Hexagonal Cu4AlGaO7 from first principles

This crystal was modelled from Zn4InGaO7 (P63/mmc) by replacing In by Al, then replacing Zn by Cu.

Method
VASP relaxed the cell in r2SCAN, with PBE PAW potentials (O, Al, Cu, Ga_d), a 520 eV cutoff, Gaussian smearing of 0.1 eV. A copy was also relaxed with PBEsol (VASP) and the machine-learned potential SevenNet-0.

Computing times, on virtual CPUs of a shared AMD EPYC server
Method | k-points | One run
r2SCAN (VASP) | 11×11×1 | 12 min on 16 CPUs
PBEsol (VASP) | 11×11×1 | 3.6 min on 12 CPUs
revTPSS (VASP) | 11×11×1 | 67 min on 16 CPUs
MGGAC (VASP) | 11×11×1 | 11 min on 12 CPUs
SevenNet-0 | n/a | under 1 s on 1 CPU
One run is the wall time to compute the 26-atom cell from scratch, at fixed geometry with those k-points, plus any analysis of its bands, orbitals and charges, which differs between methods.

r2SCAN tends to overstate a metal's moments. r2SCAN often misses the gap of magnetic compounds like this one. Bulk Cu4AlGaO7 was computed with parallel spins. At its relaxed geometry under PBEsol, one antiparallel start ends within 15 meV per magnetic atom, so the true order is left open. That test may not hold for r2SCAN, which finds much larger moments. A review of the runs doubts the spin moment per atom from PBEsol (SIESTA), as the run may have ended in a false, metastable or unconverged electronic or spin state.

Structure
The crystal is hexagonal, P63/mmc (No. 194), with a = 3.097 Å, c = 33.524 Å. Its sites are O 2b (0, 0, 1/4), 4e (0, 0, 0.1087), 4f (1/3, 2/3, 0.0270), 4f (1/3, 2/3, 0.1892); Cu 4e (0, 0, 0.1664), 4f (1/3, 2/3, 0.0857); Ga 2c (1/3, 2/3, 1/4); Al 2a (0, 0, 0).

Stability
At 0 K, SevenNet-0 finds no imaginary vibration at the zone centre.

Properties
Property | Method and value
Formation energy (eV/atom) | r2SCAN gives −1.311, SevenNet-0 gives −1.159
Spin moment per atom (μB) | r2SCAN gives 0.31, PBEsol gives 0.19
Volume per atom (Å³) | r2SCAN gives 10.71, SevenNet-0 gives 10.98
Bulk modulus (GPa) | SevenNet-0 gives 144

It has no band gap in r2SCAN, and the states at the Fermi level are mainly Cu d and O p. Local-orbital PBEsol in the program SIESTA disagrees on the spin moment per atom, giving 0.00 μB. The hybrid HSE06 in the program VASP has no result, as it failed a test of convergence.